Computed properties of TaW3Mo2 (Cmm2)

The starting structure is that of W (Im-3m), with 1/3 of the W replaced by Mo and 1/6 of the W replaced by Ta in one ordered arrangement.

How was it computed?
We optimised the atoms and lattice with plane-wave r2SCAN, keeping the symmetry. For comparison we relaxed it with the hybrid HSE06.

Computing times, on virtual CPUs of a shared AMD EPYC server
Method | k-points | One run
r2SCAN | 13×13×3 | 77 s on 1 CPU
r2SCAN+SOC | 13×13×3 | 95 s on 2 CPUs
HSE06 | 11×11×3 | 71 s on 4 CPUs
HISS | 11×11×3 | 74 s on 4 CPUs
PBEsol+DMFT (w2dynamics) | 14×14×2 | not given
One run is the wall time to compute the 6-atom cell from scratch, at fixed geometry with those k-points, plus any analysis of its bands, orbitals and charges, which differs between methods. DMFT's k-points and times are for primitive cells, which can have fewer atoms, and one run covers its bands and all the iterations of its loop.

The plasma energy is the unscreened one, from the bands' slopes on the Fermi surface, which was sampled on a fine grid of its own, and not on the k-mesh. It is not the plasmon's energy, which is shifted by transitions between bands. Among metals that have been measured, Drude fits to optical data mostly come within 10% of such values for simple and noble metals. They are up to about 40% lower for transition metals and their compounds, and lower still for strongly correlated ones. The mean over directions is a root mean square. Spin-orbit coupling can matter with Ta and W: in tests on metals with 5d elements, it lowered the plasma energy by 5% typically and 17% at most. The resistivity is only the part that phonons cause in a perfect, ordered crystal, by the Boltzmann equation with harmonic phonons and no thermal expansion. In tests, half of 74 compounds measured 1.1 to 2 times r2SCAN's value, or 1.2 to 2.1 times PBEsol's, in part from their defects. A quarter measured more, carbides often several times as much, and a few about a third less than was computed. Spin-orbit coupling is left out, and can matter with Ta or W: in tests with Ta, W, Re, Ir and Pt, leaving it out put the resistivity 4 to 36% low. The mean over directions is the inverse of the mean conductivity, and is near a polycrystal's value. HSE06 tends to make a metal's bands too wide and its moments too large, so a GGA is often nearer to measurement.

Where are the atoms?
The crystal is orthorhombic (Cmm2). Its primitive cell in POSCAR format:
TaW3Mo2
1.0
1.5892 -2.2571 0
1.5892 2.2571 0
0 0 13.4607
Mo Ta W
2 1 3
Direct
0 0 0.0009
0.5 0.5 0.8381
0 0 0.6678
0.5 0.5 0.1658
0 0 0.3314
0.5 0.5 0.496

What does the calculation predict?
Property | Method and value
Formation energy (eV/atom) | r2SCAN gives −0.045, HSE06 gives −0.039
Volume per atom (Å³) | r2SCAN gives 16.10, HSE06 gives 16.00
Resistivity from phonons at 300 K (mean over directions), in μΩ cm | r2SCAN gives 6.4
Drude plasma energy (mean over directions), in eV | r2SCAN gives 6.63

It has no band gap in r2SCAN, and the states at the Fermi level are mainly W d and Mo d. It has none in HSE06 or HISS either. Dynamical mean-field theory (PBEsol+DMFT in w2dynamics; U = 3.2 eV and J = 0.53 eV on Mo d) describes the paramagnet at 600 K. Such results depend on U and J. The paramagnet is a Fermi liquid. It has a mass enhancement of 1.0 and no large unscreened d moment.

What is known of its stability?
At 0 K, r2SCAN finds no imaginary vibration in a supercell of 300 atoms.